Computed properties of Nb2TiVS8 (Cmmm)

This crystal was built from W2TiVO8 (Cmmm; itself made from TiO2 by substitution) by replacing W by Nb, then replacing O by S.

The geometry is from r2SCAN (our DFT code, 500 eV cutoff) under symmetry constraints. Single-point runs followed with the hybrid HSE06 (our DFT code). Values from PBEsol (our DFT code) follow a separate relaxation.

Computing times, on virtual CPUs of a shared AMD EPYC server
Method | k-points | One run
r2SCAN (our DFT code) | 7×7×6 | 1.7 min on 1 CPU
r2SCAN (VASP) | 7×7×6 | not given
PBEsol (our DFT code) | 7×7×6 | 66 s on 1 CPU
MS0 (VASP) | 7×7×6 | not given
HSE06 (our DFT code) | 7×7×6 | 1.8 min on 8 CPUs
One run is the wall time to compute the 12-atom cell from scratch, at fixed geometry with those k-points, plus any analysis of its bands, orbitals and charges, which differs between methods.

Bulk Nb2TiVS8 was computed without spin, since parallel spins gain little or nothing in it. At its relaxed geometry under PBEsol, an antiparallel start keeps its moments and ends about 5 meV per magnetic atom lower, which may be the k-mesh's error, so whether it is magnetic is left open. The formation energy's elemental references include the S8 molecule. HSE06 tends to make a metal's bands too wide and its moments too large, so a GGA is often nearer to measurement. The density of states is a broadened average over interpolated bands, and can be 20% or more from the value at the Fermi level itself.

The crystal is orthorhombic (Cmmm). Its primitive cell in JSON:
{"lattice_angstrom": [[4.1531, -4.2035, 0.0], [4.1531, 4.2035, 0.0], [0.0, 0.0, 6.702]], "species": ["S", "S", "S", "S", "S", "S", "S", "S", "Ti", "V", "Nb", "Nb"], "fractional": [[0.2957, 0.7043, 0.0], [0.803, 0.803, 0.7437], [0.197, 0.197, 0.7437], [0.7043, 0.2957, 0.0], [0.2897, 0.7103, 0.5], [0.803, 0.803, 0.2563], [0.197, 0.197, 0.2563], [0.7103, 0.2897, 0.5], [0.0, 0.0, 0.0], [0.0, 0.0, 0.5], [0.5, 0.5, 0.742], [0.5, 0.5, 0.258]]}

Formation energy (eV/atom): r2SCAN gives −1.114, PBEsol gives −1.005
Volume per atom (Å³): r2SCAN gives 19.50, PBEsol gives 18.82
Density of states within 0.4 eV of E_F (states/eV per atom): r2SCAN gives 0.59, HSE06 gives 0.46, PBEsol gives 0.58

It has no band gap in r2SCAN, and the states at the Fermi level are mainly V d and Nb d. It has none in HSE06 either. PBEsol+DMFT in the program w2dynamics has no result, as it moved more charge than its fixed density allows.

At 0 K, PBEsol finds it unstable against strain.